Monoclinic TiAu4 from first principles

This crystal was built from TiAu4 (I4/m) by relaxing it anew from a structure of space group C2/m.

r2SCAN: meta-GGA DFT (our DFT code), gave the structure
HSE06: hybrid DFT (our DFT code), relaxed for itself
PBEsol: plane-wave DFT (our DFT code), relaxed for itself
RPA@r2SCAN: random-phase approximation (VASP), at the r2SCAN geometry

Computing times, on virtual CPUs of a shared AMD EPYC server
Method | k-points | One run
r2SCAN (our DFT code) | 8×8×7 | 2 min on 1 CPU
r2SCAN (GPAW) | 8×8×7 | not given
PBEsol (our DFT code) | 8×8×7 | 69 s on 1 CPU
LAK (VASP) | 8×8×7 | not given
rMS-RPBEl (VASP) | 8×8×7 | not given
HSE06 (our DFT code) | 8×8×7 | 2.2 min on 6 CPUs
RPA@r2SCAN (VASP) | n/a | not given
PBEsol+DMFT (w2dynamics) | 8×8×8 | not given
One run is the wall time to compute the 5-atom cell from scratch, at fixed geometry with those k-points, plus any analysis of its bands, orbitals and charges, which differs between methods. The RPA's time for a cell covers about twenty starts of its program, on the primitive cell and several k-meshes, which count as one run. DMFT's k-points and times are for primitive cells, which can have fewer atoms, and one run covers its bands and all the iterations of its loop.

A machine-learned potential finds that this structure, once disturbed, distorts and gains at least 46 meV per atom. The RPA's numerical error is about 5 meV per atom in a crystal with a clear gap and 15 in one without, or at times three times that, so it doesn't resolve smaller differences. HSE06 tends to make a metal's bands too wide and its moments too large, so a GGA is often nearer to measurement. The density of states is a broadened average over interpolated bands, and can be 20% or more from the value at the Fermi level itself.

Property | r2SCAN | HSE06 | PBEsol | RPA@r2SCAN
Formation energy (eV/atom) | −0.259 | −0.218 | −0.275 | −0.235
Volume per atom (Å³) | 17.19 | 17.09 | 16.74 | n/a
Density of states at E_F (states/eV per atom) | 0.46 | 0.35 | 0.44 | n/a
Highest phonon at Γ (cm⁻¹) | n/a | n/a | 220 | n/a

It has no band gap in r2SCAN. It has none in HSE06 either. The force field EAM has no result, as it relaxes the crystal to another structure. Dynamical mean-field theory (PBEsol+DMFT in w2dynamics; U = 3.7 eV and J = 0.57 eV on Ti d) describes the paramagnet at 600 K. Such results depend on U and J. The paramagnet is a Fermi liquid. It has a mass enhancement of 1.2 and no large unscreened d moment.

A sample of this composition has been made, with a cell that fits I4/m (Pietrokowsky, 1959).

At 0 K, PBEsol finds no imaginary vibration at the zone centre, though the machine-learned potential PET-MAD-S 1.6 finds almost no stiffness against one strain. In r2SCAN another structure, of space group I4/m, lies 49 meV/atom lower. In RPA@r2SCAN (VASP), at the r2SCAN geometry, another structure, of space group I4/m, lies 59 meV/atom lower.

The crystal is monoclinic, C2/m (No. 12), with a = 7.531 Å, b = 4.914 Å, c = 4.932 Å, β = 109.6°. Its sites are Ti 2a (0, 0, 0); Au 4i (0.195, 0, 0.599), 4i (0.398, 0, 0.194).